Relaxed structures from a DFT study of interstitial W in TiO2 (I41/amd)

They can include metastable forms and reference structures, such as a clean host or a free molecule. Learned potentials proposed many of the starting structures, and made any amorphous part.

A periodic cell (O48Ti24W, charge +6), relaxed in HSE06:
73
Lattice="0 0 9.58 -7.5551 7.5551 0 -9.4438 -1.8888 4.79" pbc="T T T"
Ti -3.689 2.9 1.197
Ti -7.327 6.823 1.18
O -9.453 6.442 1.456
O -5.586 2.812 1.599
O -7.579 2.757 3.102
O -11.325 6.705 3.1
O -7.598 6.688 3.088
O -3.771 2.884 3.181
Ti -5.727 -0.901 3.608
Ti -9.404 2.699 3.621
Ti -5.623 2.814 3.604
Ti -9.504 6.766 3.622
O -9.443 4.734 3.93
O -9.463 0.911 3.969
O -5.669 0.956 4.005
O -1.88 1.001 3.97
O -13.132 4.745 3.996
O -5.756 4.725 3.996
O -9.426 2.834 5.498
O -13.157 2.866 5.545
O -9.491 6.632 5.5
O -9.487 -0.886 5.58
O -5.626 -0.929 5.56
O -5.731 2.842 5.557
Ti -9.446 4.732 5.741
Ti -5.719 4.694 5.887
Ti -13.178 4.771 5.888
Ti -1.936 0.935 6.018
Ti -9.408 0.974 6.019
Ti -5.672 0.957 5.991
O -15.036 4.774 6.349
O -7.556 0.933 6.4
O -11.306 0.998 6.413
O -3.789 1 6.4
O -11.233 4.745 6.497
O -7.67 4.727 6.498
O -1.915 0.846 7.956
O -9.433 1.045 7.956
O -5.674 0.951 7.956
O -13.314 4.709 7.959
O -5.584 4.754 7.959
Ti -11.317 1 8.343
Ti -7.3 4.708 8.312
Ti -11.598 4.761 8.313
Ti -7.545 0.935 8.354
Ti -3.8 0.984 8.35
Ti -15.218 4.755 8.415
O -9.452 4.734 8.568
O -7.588 -0.937 8.791
O -3.748 2.851 8.789
O -11.415 2.883 8.852
O -7.443 2.868 8.852
O -11.459 6.602 8.853
O -7.483 6.585 8.854
O -15.208 4.711 10.336
W -9.452 4.737 10.333
O -11.312 0.909 10.368
O -7.611 0.902 10.364
O -3.737 1.009 10.365
O -11.321 4.738 10.518
O -7.582 4.728 10.515
Ti -7.656 -0.993 10.775
Ti -4.03 -0.717 10.775
Ti -11.573 2.645 10.758
Ti -7.317 2.626 10.779
O -9.445 3.03 11.036
O -13.309 2.818 11.135
O -9.484 -0.954 11.204
O -5.76 -0.894 11.179
O -11.303 2.777 12.666
O -7.577 -0.982 12.762
Ti -9.474 -0.977 13.134
Ti -13.125 2.828 13.205

A periodic cell (O48Ti24W, charge +5, net moment 1 μB), relaxed in HSE06:
73
Lattice="0 0 9.58 -7.5551 7.5551 0 -9.4438 -1.8888 4.79" pbc="T T T"
Ti -7.477 6.683 1.149
Ti -3.645 2.846 1.208
O -5.551 2.768 1.628
O -11.231 6.642 3.078
O -7.68 6.67 3.072
O -7.523 2.76 3.172
O -3.7 2.978 3.227
Ti -5.683 -0.912 3.584
Ti -5.537 2.815 3.638
Ti -9.393 2.781 3.678
Ti -9.474 6.642 3.735
O -9.425 0.935 4.011
O -5.573 0.946 4.007
O -1.886 0.979 4.024
O -13.219 4.728 3.989
O -5.76 4.732 3.989
O -9.435 4.709 4.064
O -9.576 -0.96 5.556
O -5.685 -0.937 5.555
O -13.238 2.841 5.558
O -9.433 2.823 5.583
O -5.644 2.839 5.554
O -9.477 6.619 5.577
Ti -13.275 4.744 5.898
Ti -9.476 4.686 5.94
Ti -5.699 4.712 5.885
Ti -9.414 0.898 6.001
Ti -5.68 0.945 5.996
Ti -1.926 0.961 6.035
O -7.56 0.932 6.396
O -3.8 0.935 6.437
O -11.288 1.02 6.446
O -11.367 4.733 6.396
O -7.573 4.736 6.394
O -15.139 4.755 6.372
O -9.423 0.855 7.961
O -1.892 0.883 7.963
O -5.71 1.106 7.985
O -13.335 4.619 7.954
O -5.614 4.57 7.954
O -9.472 4.903 8.062
Ti -11.585 4.826 8.262
Ti -7.36 4.8 8.26
Ti -11.253 0.941 8.416
Ti -7.574 0.913 8.385
Ti -3.814 0.976 8.37
Ti -15.23 4.736 8.38
O -7.556 -0.933 8.77
O -3.699 2.823 8.833
O -11.54 6.621 8.766
O -7.397 6.609 8.759
O -10.913 2.967 8.937
O -7.973 2.984 8.932
W -9.429 4.321 9.894
O -7.481 0.944 10.338
O -15.189 4.738 10.326
O -3.646 0.931 10.388
O -11.417 0.954 10.382
O -11.358 4.698 10.364
O -7.503 4.68 10.406
O -9.441 6.048 10.734
Ti -7.586 -0.967 10.775
Ti -11.449 6.693 10.754
Ti -11.533 2.724 10.878
Ti -7.317 2.697 10.894
O -5.673 -0.964 11.178
O -9.454 -0.888 11.186
O -13.284 2.901 11.166
O -9.427 2.921 11.189
O -7.53 -0.902 12.737
O -11.326 2.785 12.747
Ti -9.457 -0.935 13.124
Ti -13.203 2.817 13.243

A periodic cell (O48Ti24W, charge +4), relaxed in HSE06:
73
Lattice="0 0 9.58 -7.5551 7.5551 0 -9.4438 -1.8888 4.79" pbc="T T T"
Ti -3.67 2.848 1.214
Ti -7.459 6.649 1.16
O -5.563 2.743 1.649
O -11.223 6.64 3.072
O -7.675 6.662 3.071
O -7.521 2.787 3.196
O -3.7 2.988 3.233
Ti -5.682 -0.916 3.593
Ti -5.548 2.826 3.64
Ti -9.406 2.779 3.681
Ti -9.46 6.644 3.737
O -9.424 0.931 4.018
O -5.573 0.947 4.011
O -1.889 0.99 4.023
O -13.22 4.73 3.986
O -9.432 4.711 4.047
O -5.735 4.739 3.992
O -9.574 -0.971 5.565
O -5.684 -0.935 5.554
O -13.27 2.839 5.563
O -9.435 2.819 5.586
O -5.652 2.838 5.561
O -9.473 6.629 5.569
Ti -13.242 4.734 5.919
Ti -9.465 4.685 5.925
Ti -5.695 4.713 5.922
Ti -9.423 0.885 6.007
Ti -5.686 0.947 5.996
Ti -1.93 0.986 6.026
O -7.563 0.932 6.399
O -3.8 0.939 6.436
O -11.297 1.021 6.443
O -11.366 4.719 6.353
O -7.569 4.733 6.354
O -15.133 4.762 6.374
O -13.303 4.641 7.939
O -5.648 4.602 7.946
O -9.427 0.84 7.96
O -1.892 0.914 7.96
O -5.71 1.097 7.989
O -9.475 4.913 7.989
Ti -11.487 4.838 8.268
Ti -7.459 4.809 8.264
Ti -7.578 0.924 8.396
Ti -11.26 0.96 8.421
Ti -3.81 0.985 8.375
Ti -15.169 4.729 8.381
O -7.557 -0.928 8.777
O -3.717 2.828 8.839
O -11.489 6.635 8.759
O -7.444 6.622 8.759
O -10.881 2.957 8.924
O -7.999 2.963 8.917
W -9.435 4.285 9.868
O -7.475 0.95 10.341
O -15.157 4.741 10.333
O -11.443 4.687 10.342
O -3.647 0.925 10.389
O -11.42 0.968 10.38
O -7.431 4.663 10.383
O -9.443 5.981 10.738
Ti -7.591 -0.959 10.773
Ti -11.455 6.671 10.752
Ti -7.358 2.728 10.906
Ti -11.492 2.766 10.901
O -9.454 -0.89 11.185
O -5.672 -0.947 11.181
O -13.274 2.86 11.189
O -9.42 2.86 11.209
O -7.531 -0.905 12.741
O -11.332 2.808 12.773
Ti -9.46 -0.941 13.135
Ti -13.253 2.824 13.228

A periodic cell (O48Ti24W, charge +3, net moment 1 μB), relaxed in HSE06:
73
Lattice="0 0 9.58 -7.5551 7.5551 0 -9.4438 -1.8888 4.79" pbc="T T T"
Ti -3.711 2.85 1.188
Ti -7.364 6.702 1.204
O -9.459 6.371 1.467
O -5.611 2.754 1.602
O -7.58 2.755 3.112
O -11.321 6.648 3.114
O -7.582 6.647 3.111
O -3.774 2.845 3.179
Ti -5.709 -0.952 3.613
Ti -9.432 2.73 3.623
Ti -5.638 2.804 3.61
Ti -9.467 6.68 3.624
O -9.452 0.907 3.97
O -5.667 0.929 4.006
O -1.894 0.948 3.972
O -13.163 4.711 3.984
O -9.441 4.706 3.981
O -5.725 4.702 3.984
O -13.228 2.831 5.55
O -9.432 2.803 5.508
O -9.477 6.609 5.511
O -5.645 -0.956 5.554
O -9.485 -0.939 5.571
O -5.72 2.815 5.552
Ti -9.447 4.707 5.819
Ti -13.155 4.721 5.945
Ti -5.737 4.69 5.946
Ti -9.42 0.914 5.995
Ti -5.671 0.928 5.982
Ti -1.926 0.946 5.991
O -7.561 0.91 6.389
O -11.318 0.977 6.4
O -3.787 0.96 6.388
O -11.281 4.705 6.386
O -7.619 4.717 6.392
O -15.06 4.771 6.357
O -9.438 0.941 7.941
O -1.908 0.903 7.939
O -13.265 4.682 7.92
O -5.636 4.734 7.924
O -5.671 0.922 7.952
O -9.444 4.703 8.169
Ti -11.405 4.722 8.345
Ti -7.484 4.69 8.348
Ti -7.551 0.916 8.358
Ti -3.786 0.936 8.36
Ti -11.32 0.97 8.356
Ti -15.105 4.708 8.395
O -7.564 -0.964 8.8
O -11.332 2.817 8.816
O -7.52 2.803 8.807
O -3.773 2.822 8.8
O -11.367 6.61 8.81
O -7.568 6.594 8.819
W -9.467 4.707 10.134
O -15.115 4.694 10.339
O -11.309 0.91 10.362
O -7.621 0.908 10.363
O -3.732 0.955 10.365
O -11.493 4.713 10.432
O -7.44 4.704 10.427
Ti -7.635 -0.992 10.763
Ti -11.532 2.718 10.779
Ti -7.367 2.69 10.773
Ti -11.539 6.723 10.777
O -9.447 3.042 11.041
O -9.472 -0.995 11.187
O -5.742 -0.872 11.187
O -13.287 2.739 11.154
O -11.317 2.772 12.688
O -7.573 -1.001 12.76
Ti -9.466 -1.002 13.144
Ti -13.233 2.809 13.189

A periodic cell (O48Ti24W, charge +2), relaxed in HSE06:
73
Lattice="0 0 9.58 -7.5551 7.5551 0 -9.4438 -1.8888 4.79" pbc="T T T"
Ti -3.714 2.823 1.171
Ti -7.378 6.689 1.204
O -9.466 6.426 1.468
O -5.627 2.81 1.592
O -7.577 2.751 3.118
O -11.319 6.602 3.136
O -7.576 6.645 3.11
O -3.788 2.811 3.167
Ti -5.697 -0.957 3.597
Ti -9.433 2.705 3.637
Ti -5.644 2.803 3.61
Ti -9.468 6.7 3.636
O -9.458 0.896 3.971
O -5.665 0.926 4.006
O -1.894 0.947 3.963
O -13.179 4.71 3.983
O -9.415 4.702 3.978
O -5.707 4.701 3.997
O -9.427 2.792 5.515
O -5.728 2.81 5.549
O -9.454 6.616 5.514
O -9.481 -0.951 5.572
O -5.647 -0.963 5.562
O -13.196 2.829 5.552
Ti -9.433 4.717 5.805
Ti -13.139 4.704 5.949
Ti -9.425 0.899 6.006
Ti -5.66 0.914 5.978
Ti -1.915 0.995 5.987
Ti -5.672 4.683 5.96
O -15.072 4.718 6.338
O -7.561 0.903 6.388
O -11.322 0.955 6.391
O -3.786 0.953 6.379
O -11.251 4.709 6.383
O -7.618 4.71 6.433
O -9.439 0.944 7.94
O -5.675 0.937 7.944
O -1.903 0.917 7.934
O -13.281 4.701 7.899
O -5.645 4.731 7.955
O -9.424 4.701 8.263
Ti -7.547 0.917 8.35
Ti -3.783 0.927 8.364
Ti -11.341 0.99 8.361
Ti -15.099 4.707 8.394
Ti -11.393 4.73 8.362
Ti -7.441 4.686 8.354
O -7.556 -0.962 8.8
O -11.38 2.803 8.76
O -7.5 2.808 8.798
O -3.763 2.834 8.788
O -11.376 6.635 8.772
O -7.546 6.589 8.806
W -9.608 4.698 10.198
O -11.321 0.918 10.341
O -3.766 0.961 10.343
O -15.107 4.695 10.342
O -7.611 0.916 10.356
O -11.705 4.735 10.407
O -7.544 4.702 10.402
Ti -7.588 -0.988 10.773
Ti -7.382 2.695 10.769
Ti -11.438 2.821 10.751
Ti -11.472 6.654 10.763
O -9.439 2.968 11.037
O -9.457 -0.98 11.188
O -5.744 -0.835 11.221
O -13.292 2.725 11.193
O -11.301 2.824 12.706
O -7.578 -1.001 12.77
Ti -9.458 -1.018 13.127
Ti -13.19 2.808 13.168

A periodic cell (O48Ti24W, charge +6), relaxed in DD-RSH-CAM:
73
Lattice="0 0 9.58 -7.5551 7.5551 0 -9.4438 -1.8888 4.79" pbc="T T T"
Ti -3.693 2.9 1.194
Ti -7.324 6.828 1.18
O -9.453 6.424 1.459
O -5.59 2.819 1.61
O -7.582 2.753 3.089
O -11.319 6.71 3.089
O -7.596 6.692 3.077
O -3.769 2.879 3.169
Ti -5.727 -0.901 3.609
Ti -9.407 2.704 3.621
Ti -5.621 2.813 3.607
Ti -9.497 6.761 3.623
O -9.445 4.734 3.941
O -9.463 0.917 3.98
O -5.67 0.956 4.014
O -1.881 0.994 3.981
O -13.141 4.744 4.008
O -5.751 4.724 4.008
O -5.636 -0.931 5.549
O -9.429 2.836 5.487
O -5.718 2.845 5.548
O -13.154 2.866 5.535
O -9.484 6.633 5.488
O -9.468 -0.886 5.57
Ti -9.448 4.733 5.742
Ti -5.71 4.698 5.891
Ti -13.188 4.77 5.893
Ti -1.934 0.938 6.017
Ti -9.411 0.973 6.018
Ti -5.673 0.957 5.99
O -7.558 0.943 6.41
O -11.309 0.989 6.421
O -3.79 0.983 6.411
O -15.04 4.766 6.358
O -11.227 4.746 6.51
O -7.676 4.725 6.511
O -1.912 0.861 7.947
O -9.434 1.039 7.946
O -5.673 0.952 7.946
O -13.312 4.717 7.947
O -5.587 4.749 7.946
Ti -11.32 0.989 8.342
Ti -3.8 0.985 8.349
Ti -7.294 4.709 8.316
Ti -11.604 4.758 8.315
Ti -7.544 0.93 8.35
Ti -15.212 4.753 8.414
O -9.452 4.733 8.582
O -7.593 -0.939 8.799
O -3.747 2.851 8.797
O -11.417 2.882 8.86
O -7.447 2.872 8.862
O -11.454 6.595 8.864
O -7.483 6.585 8.862
O -15.203 4.713 10.326
W -9.45 4.736 10.343
O -11.327 0.91 10.358
O -7.593 0.905 10.353
O -3.756 1.01 10.354
O -11.309 4.737 10.502
O -7.591 4.731 10.5
Ti -7.654 -0.988 10.774
Ti -4.037 -0.712 10.777
Ti -11.578 2.64 10.758
Ti -7.312 2.626 10.778
O -9.448 3.046 11.039
O -13.305 2.82 11.145
O -9.483 -0.952 11.212
O -5.759 -0.902 11.19
O -11.305 2.773 12.656
O -7.577 -0.974 12.75
Ti -9.469 -0.966 13.132
Ti -13.132 2.827 13.204

A periodic cell (O48Ti24W, charge +5, net moment 1 μB), relaxed in DD-RSH-CAM:
73
Lattice="0 0 9.58 -7.5551 7.5551 0 -9.4438 -1.8888 4.79" pbc="T T T"
Ti -7.471 6.684 1.144
Ti -3.657 2.843 1.204
O -5.561 2.788 1.635
O -11.217 6.649 3.07
O -7.68 6.656 3.061
O -7.533 2.766 3.156
O -3.708 2.949 3.213
Ti -5.689 -0.912 3.587
Ti -5.549 2.81 3.633
Ti -9.396 2.782 3.671
Ti -9.469 6.638 3.746
O -9.425 0.938 4.02
O -5.589 0.943 4.014
O -1.869 0.975 4.042
O -13.205 4.729 4.002
O -5.745 4.731 3.999
O -9.437 4.708 4.083
O -9.544 -0.956 5.55
O -5.686 -0.936 5.545
O -13.211 2.841 5.547
O -5.658 2.838 5.543
O -9.44 2.823 5.573
O -9.477 6.619 5.579
Ti -13.271 4.745 5.899
Ti -5.691 4.71 5.889
Ti -9.417 0.903 5.997
Ti -5.683 0.945 5.996
Ti -1.925 0.962 6.042
Ti -9.473 4.684 5.953
O -7.563 0.932 6.409
O -3.8 0.942 6.443
O -11.295 0.986 6.448
O -15.136 4.736 6.379
O -11.364 4.736 6.414
O -7.569 4.729 6.404
O -13.334 4.649 7.945
O -5.607 4.616 7.948
O -9.428 0.889 7.953
O -1.892 0.904 7.958
O -5.711 1.075 7.97
O -9.471 4.878 8.065
Ti -11.585 4.826 8.271
Ti -7.35 4.801 8.26
Ti -11.26 0.92 8.41
Ti -7.58 0.893 8.379
Ti -3.816 0.979 8.368
Ti -15.225 4.73 8.376
O -7.582 -0.936 8.778
O -3.725 2.825 8.837
O -11.517 6.62 8.777
O -7.42 6.609 8.768
O -10.956 2.97 8.95
O -7.944 3 8.948
W -9.432 4.342 9.902
O -7.48 0.94 10.326
O -15.179 4.737 10.313
O -11.403 0.949 10.368
O -3.67 0.934 10.37
O -11.353 4.71 10.367
O -7.513 4.697 10.401
O -9.438 6.063 10.729
Ti -7.584 -0.972 10.779
Ti -11.448 6.696 10.757
Ti -11.529 2.715 10.865
Ti -7.323 2.693 10.878
O -5.67 -0.963 11.193
O -9.449 -0.899 11.203
O -13.278 2.874 11.167
O -9.43 2.935 11.184
O -7.53 -0.913 12.728
O -11.323 2.788 12.736
Ti -9.456 -0.93 13.13
Ti -13.189 2.817 13.235

A periodic cell (O48Ti24W, charge +4), relaxed in DD-RSH-CAM:
73
Lattice="0 0 9.58 -7.5551 7.5551 0 -9.4438 -1.8888 4.79" pbc="T T T"
Ti -3.677 2.843 1.211
Ti -7.455 6.645 1.154
O -5.568 2.765 1.656
O -11.213 6.647 3.063
O -7.678 6.651 3.058
O -7.526 2.787 3.183
O -3.706 2.96 3.219
Ti -5.691 -0.915 3.594
Ti -5.557 2.822 3.637
Ti -9.411 2.779 3.668
Ti -9.457 6.642 3.742
O -9.426 0.934 4.026
O -5.589 0.945 4.021
O -1.874 0.989 4.043
O -13.211 4.732 3.998
O -5.72 4.739 4.003
O -9.437 4.71 4.063
O -5.685 -0.934 5.543
O -9.54 -0.969 5.559
O -13.242 2.838 5.553
O -9.443 2.819 5.572
O -5.66 2.838 5.551
O -9.474 6.628 5.569
Ti -13.239 4.735 5.919
Ti -9.464 4.684 5.936
Ti -5.694 4.713 5.926
Ti -9.423 0.889 6
Ti -5.688 0.948 5.996
Ti -1.928 0.986 6.032
O -7.564 0.937 6.413
O -3.8 0.947 6.444
O -11.3 0.991 6.449
O -15.129 4.743 6.383
O -11.366 4.725 6.366
O -7.567 4.728 6.36
O -5.643 4.639 7.937
O -13.3 4.665 7.931
O -9.43 0.867 7.95
O -1.894 0.93 7.956
O -5.711 1.068 7.975
O -9.473 4.891 7.982
Ti -11.483 4.838 8.273
Ti -7.458 4.809 8.265
Ti -11.263 0.943 8.419
Ti -7.581 0.911 8.394
Ti -3.811 0.988 8.374
Ti -15.162 4.726 8.376
O -7.576 -0.93 8.787
O -3.741 2.831 8.845
O -11.469 6.635 8.769
O -7.464 6.622 8.765
O -10.911 2.962 8.94
O -7.978 2.975 8.933
W -9.434 4.297 9.88
O -7.476 0.948 10.332
O -15.152 4.741 10.319
O -11.44 4.696 10.343
O -3.671 0.926 10.373
O -11.41 0.965 10.37
O -7.436 4.674 10.378
O -9.44 5.995 10.727
Ti -7.588 -0.963 10.776
Ti -11.453 6.671 10.753
Ti -7.361 2.728 10.895
Ti -11.492 2.759 10.894
O -9.45 -0.9 11.203
O -5.669 -0.948 11.194
O -13.271 2.846 11.192
O -9.421 2.873 11.213
O -7.534 -0.915 12.732
O -11.333 2.804 12.762
Ti -9.46 -0.935 13.14
Ti -13.247 2.826 13.221

A periodic cell (O48Ti24W, charge +3, net moment 1 μB), relaxed in DD-RSH-CAM:
73
Lattice="0 0 9.58 -7.5551 7.5551 0 -9.4438 -1.8888 4.79" pbc="T T T"
Ti -3.712 2.844 1.187
Ti -7.362 6.698 1.198
O -9.457 6.371 1.471
O -5.61 2.769 1.614
O -7.584 2.756 3.104
O -7.583 6.646 3.097
O -11.324 6.651 3.108
O -3.775 2.842 3.166
Ti -5.713 -0.951 3.614
Ti -9.438 2.729 3.617
Ti -5.638 2.804 3.61
Ti -9.465 6.682 3.616
O -9.455 0.908 3.983
O -5.671 0.929 4.016
O -1.889 0.95 3.985
O -13.173 4.711 4
O -9.446 4.707 3.989
O -5.72 4.704 3.997
O -5.649 -0.958 5.545
O -13.216 2.827 5.54
O -9.438 2.804 5.497
O -5.709 2.815 5.541
O -9.468 6.607 5.497
O -9.464 -0.941 5.563
Ti -9.447 4.707 5.824
Ti -5.74 4.69 5.945
Ti -9.418 0.915 5.993
Ti -5.67 0.928 5.982
Ti -1.926 0.942 5.991
Ti -13.152 4.719 5.951
O -7.558 0.921 6.401
O -3.786 0.947 6.4
O -11.319 0.959 6.407
O -11.278 4.709 6.398
O -7.617 4.71 6.401
O -15.057 4.758 6.371
O -9.44 0.946 7.931
O -5.673 0.923 7.941
O -1.908 0.903 7.931
O -13.262 4.69 7.916
O -5.639 4.724 7.917
O -9.441 4.703 8.158
Ti -7.553 0.921 8.359
Ti -3.788 0.936 8.36
Ti -11.322 0.966 8.354
Ti -15.102 4.711 8.396
Ti -11.398 4.721 8.358
Ti -7.487 4.693 8.353
O -7.569 -0.961 8.81
O -11.341 2.813 8.824
O -7.519 2.805 8.818
O -3.772 2.823 8.809
O -11.367 6.612 8.825
O -7.557 6.599 8.823
W -9.466 4.709 10.118
O -15.131 4.695 10.33
O -11.33 0.907 10.352
O -7.599 0.907 10.355
O -3.754 0.952 10.356
O -11.495 4.71 10.427
O -7.432 4.704 10.412
Ti -7.634 -0.99 10.763
Ti -11.536 2.715 10.777
Ti -7.364 2.694 10.772
Ti -11.538 6.721 10.779
O -9.446 3.043 11.046
O -9.47 -0.981 11.197
O -5.739 -0.896 11.197
O -13.289 2.76 11.162
O -7.575 -0.993 12.748
O -11.32 2.768 12.678
Ti -9.466 -0.995 13.145
Ti -13.236 2.811 13.187

A periodic cell (O48Ti24W, charge +2), relaxed in DD-RSH-CAM:
73
Lattice="0 0 9.58 -7.5551 7.5551 0 -9.4438 -1.8888 4.79" pbc="T T T"
Ti -3.721 2.823 1.172
Ti -7.388 6.684 1.196
O -9.462 6.424 1.476
O -5.628 2.809 1.607
O -7.579 2.757 3.112
O -11.32 6.609 3.128
O -7.58 6.641 3.1
O -3.785 2.814 3.156
Ti -5.699 -0.957 3.597
Ti -9.438 2.713 3.631
Ti -5.643 2.803 3.607
Ti -9.466 6.695 3.628
O -9.459 0.9 3.986
O -5.667 0.927 4.014
O -1.891 0.947 3.977
O -13.186 4.71 3.997
O -9.426 4.703 3.988
O -5.702 4.702 4.006
O -13.194 2.827 5.542
O -9.434 2.797 5.504
O -5.712 2.812 5.539
O -9.45 6.612 5.501
O -9.465 -0.952 5.561
O -5.65 -0.963 5.55
Ti -9.439 4.716 5.816
Ti -9.427 0.901 6.002
Ti -5.661 0.917 5.978
Ti -1.914 0.989 5.985
Ti -13.151 4.706 5.954
Ti -5.672 4.687 5.957
O -11.323 0.941 6.4
O -7.56 0.913 6.398
O -3.785 0.945 6.392
O -15.075 4.718 6.359
O -11.252 4.712 6.395
O -7.618 4.706 6.437
O -9.439 0.946 7.93
O -5.674 0.933 7.934
O -1.9 0.916 7.926
O -13.276 4.707 7.896
O -5.648 4.721 7.941
O -9.42 4.702 8.252
Ti -7.548 0.918 8.351
Ti -3.783 0.927 8.364
Ti -11.339 0.981 8.36
Ti -15.099 4.709 8.39
Ti -11.387 4.726 8.368
Ti -7.446 4.689 8.352
O -7.562 -0.961 8.808
O -11.372 2.802 8.775
O -7.505 2.808 8.808
O -3.764 2.833 8.799
O -11.368 6.632 8.789
O -7.54 6.591 8.812
W -9.605 4.694 10.19
O -11.335 0.917 10.333
O -7.589 0.915 10.345
O -3.779 0.958 10.335
O -15.119 4.696 10.331
O -11.694 4.732 10.4
O -7.527 4.702 10.386
Ti -11.441 2.816 10.75
Ti -7.59 -0.984 10.771
Ti -7.389 2.702 10.768
Ti -11.474 6.655 10.763
O -9.436 2.963 11.049
O -9.457 -0.968 11.196
O -5.739 -0.86 11.226
O -13.285 2.744 11.2
O -11.303 2.819 12.698
O -7.578 -0.992 12.756
Ti -9.457 -1.007 13.13
Ti -13.196 2.809 13.168

A periodic cell (O48Ti24W, charge +5, atomic moments summing to 0.9 μB), relaxed in r2SCAN:
73
Lattice="0 0 9.58 -7.5551 7.5551 0 -9.4438 -1.8888 4.79" pbc="T T T"
Ti -7.481 6.683 1.144
Ti -3.651 2.849 1.206
O -5.552 2.786 1.614
O -11.242 6.635 3.09
O -7.678 6.665 3.073
O -7.524 2.763 3.193
O -3.703 3.001 3.233
Ti -5.684 -0.913 3.585
Ti -5.549 2.818 3.63
Ti -9.391 2.783 3.676
Ti -9.476 6.641 3.729
O -9.431 0.932 4.001
O -5.566 0.948 3.988
O -1.886 0.982 4.006
O -13.21 4.73 3.973
O -9.431 4.711 4.044
O -5.778 4.731 3.97
O -9.587 -0.955 5.567
O -5.682 -0.932 5.569
O -13.223 2.843 5.57
O -9.436 2.824 5.604
O -5.653 2.84 5.564
O -9.481 6.617 5.594
Ti -13.271 4.746 5.898
Ti -9.476 4.689 5.947
Ti -5.696 4.714 5.89
Ti -9.414 0.902 5.997
Ti -5.678 0.95 5.995
Ti -1.926 0.956 6.033
O -7.556 0.936 6.39
O -3.798 0.939 6.421
O -11.285 1.021 6.438
O -15.136 4.737 6.357
O -11.367 4.727 6.38
O -7.575 4.727 6.372
O -9.421 0.882 7.971
O -1.894 0.87 7.977
O -5.703 1.122 7.993
O -13.342 4.605 7.961
O -5.602 4.571 7.958
O -9.474 4.907 8.063
Ti -11.576 4.802 8.265
Ti -7.365 4.78 8.25
Ti -11.258 0.947 8.417
Ti -7.57 0.92 8.387
Ti -3.81 0.972 8.373
Ti -15.233 4.732 8.372
O -7.557 -0.93 8.752
O -3.695 2.826 8.816
O -11.533 6.617 8.763
O -7.414 6.605 8.752
O -10.929 2.962 8.933
O -7.967 2.979 8.93
W -9.432 4.33 9.908
O -15.192 4.735 10.333
O -11.399 0.947 10.392
O -7.482 0.934 10.351
O -3.637 0.939 10.396
O -11.356 4.698 10.388
O -7.509 4.682 10.422
O -9.445 6.07 10.747
Ti -7.589 -0.971 10.775
Ti -11.445 6.694 10.759
Ti -11.516 2.72 10.881
Ti -7.331 2.693 10.888
O -5.679 -0.976 11.168
O -9.456 -0.891 11.176
O -13.281 2.9 11.151
O -9.424 2.902 11.185
O -7.534 -0.906 12.75
O -11.312 2.801 12.771
Ti -9.458 -0.94 13.132
Ti -13.188 2.818 13.234
